Relaxed structures: PtCo2Al6

Hydrostatic pressure was applied to PtCo2Al6. The atoms and the lattice relaxed at each pressure.

PtCo2Al6 (P4/mmm), relaxed in PBE (VASP):
{"group": "P4/mmm", "cell": {"a": 4.196, "c": 8.135}, "sites": [["Al", "2e", 0, 0.5, 0.5], ["Al", "4i", 0, 0.5, 0.1795], ["Co", "2g", 0, 0, 0.3389], ["Pt", "1a", 0, 0, 0]]}

PtCo2Al6 (P4/mmm), at 2 GPa, relaxed in PBE (VASP):
{"group": "P4/mmm", "cell": {"a": 4.171, "c": 8.106}, "sites": [["Al", "2e", 0, 0.5, 0.5], ["Al", "4i", 0, 0.5, 0.1797], ["Co", "2g", 0, 0, 0.3389], ["Pt", "1a", 0, 0, 0]]}

PtCo2Al6 (P4/mmm), at 4 GPa, relaxed in PBE (VASP):
{"group": "P4/mmm", "cell": {"a": 4.147, "c": 8.078}, "sites": [["Al", "2e", 0, 0.5, 0.5], ["Al", "4i", 0, 0.5, 0.18], ["Co", "2g", 0, 0, 0.3389], ["Pt", "1a", 0, 0, 0]]}

PtCo2Al6 (P4/mmm), at 6 GPa, relaxed in PBE (VASP):
{"group": "P4/mmm", "cell": {"a": 4.125, "c": 8.052}, "sites": [["Al", "2e", 0, 0.5, 0.5], ["Al", "4i", 0, 0.5, 0.1802], ["Co", "2g", 0, 0, 0.339], ["Pt", "1a", 0, 0, 0]]}

PtCo2Al6 (P4/mmm), at 8 GPa, relaxed in PBE (VASP):
{"group": "P4/mmm", "cell": {"a": 4.104, "c": 8.028}, "sites": [["Al", "2e", 0, 0.5, 0.5], ["Al", "4i", 0, 0.5, 0.1804], ["Co", "2g", 0, 0, 0.339], ["Pt", "1a", 0, 0, 0]]}
